Relaxed structures: Sr2TiRuO6

In Sr2TiRuO6, every Sr atom was replaced by Ca, Ba or Pb. Each began in the structure of Sr2TiRuO6, and the atoms and the lattice relaxed within its symmetry.

Ca2TiRuO6 (P4/mmm), unstable to distortion according to a learned potential, relaxed in LDA:
{"group": "P4/mmm", "cell": {"a": 5.415, "c": 3.758}, "sites": [["Ca", "2f", 0, 0.5, 0], ["O", "1a", 0, 0, 0], ["O", "1c", 0.5, 0.5, 0], ["O", "4k", 0.248, 0.248, 0.5], ["Ru", "1d", 0.5, 0.5, 0.5], ["Ti", "1b", 0, 0, 0.5]]}

Ba2TiRuO6 (P4/mmm), relaxed in LDA:
{"group": "P4/mmm", "cell": {"a": 5.585, "c": 3.882}, "sites": [["Ba", "2f", 0, 0.5, 0], ["O", "1a", 0, 0, 0], ["O", "1c", 0.5, 0.5, 0], ["O", "4k", 0.2479, 0.2479, 0.5], ["Ru", "1d", 0.5, 0.5, 0.5], ["Ti", "1b", 0, 0, 0.5]]}

Pb2TiRuO6 (P4/mmm), unstable to distortion according to a learned potential, relaxed in LDA:
{"group": "P4/mmm", "cell": {"a": 5.526, "c": 3.83}, "sites": [["O", "1a", 0, 0, 0], ["O", "1c", 0.5, 0.5, 0], ["O", "4k", 0.2486, 0.2486, 0.5], ["Pb", "2f", 0, 0.5, 0], ["Ru", "1d", 0.5, 0.5, 0.5], ["Ti", "1b", 0, 0, 0.5]]}

Ba2TiRuO6 (P4/mmm), held on the lattice of Sr2TiRuO6, relaxed in LDA:
{"group": "P4/mmm", "cell": {"a": 5.481, "c": 3.806}, "sites": [["Ba", "2f", 0, 0.5, 0], ["O", "1a", 0, 0, 0], ["O", "1c", 0.5, 0.5, 0], ["O", "4k", 0.2478, 0.2478, 0.5], ["Ru", "1d", 0.5, 0.5, 0.5], ["Ti", "1b", 0, 0, 0.5]]}
